Crystal record: AgCuIn2Se2S2 (P-4)

This crystal was built from AgCuIn2Se4 (I-4; itself made from CuInSe2 by substitution) by making a 2 + 2 superlattice of Se and S (001) planes.

PBE: plane-wave DFT (Quantum ESPRESSO), gave the structure
PET-OMat-S: machine-learned potential, relaxed for itself

Computing times, on virtual CPUs of a shared server
Method | k-points | One run
PBE (Quantum ESPRESSO) | 4×4×2 | 5.5 min on 8 CPUs
PET-OMat-S | n/a | under 1 s on 1 CPU
One run is the wall time to compute the 16-atom cell from scratch, at fixed geometry with those k-points, plus any analysis of its bands, orbitals and charges, which differs between methods.

The formation energy's elemental references include the S8 molecule.

data_AgCuIn2Se2S2
_symmetry_space_group_name_H-M 'P-4'
_symmetry_Int_Tables_number 81
_cell_length_a 5.854
_cell_length_b 5.854
_cell_length_c 11.743
_cell_angle_alpha 90
_cell_angle_beta 90
_cell_angle_gamma 90
loop_
_atom_site_label
_atom_site_fract_x
_atom_site_fract_y
_atom_site_fract_z
Cu1 0 0.5 0.227
S1 0.2354 0.2565 0.1256
Se1 0.2698 0.2306 0.6391
Ag1 0.5 0.5 0
Ag2 0 0 0.5
In1 0.5 0 0.2423
In2 0 0 0
In3 0.5 0.5 0.5

Cu has 2 S at 2.31 and 2 Se at 2.47 Å.

Method | Formation energy (eV/atom) | Volume per atom (Å³) | Bulk modulus (GPa)
PBE | −0.440 | 25.15 | n/a
PET-OMat-S | −0.443 | 25.18 | 53

It has no band gap in PBE.

At 0 K, PET-OMat-S finds no imaginary vibration in a supercell of 64 atoms.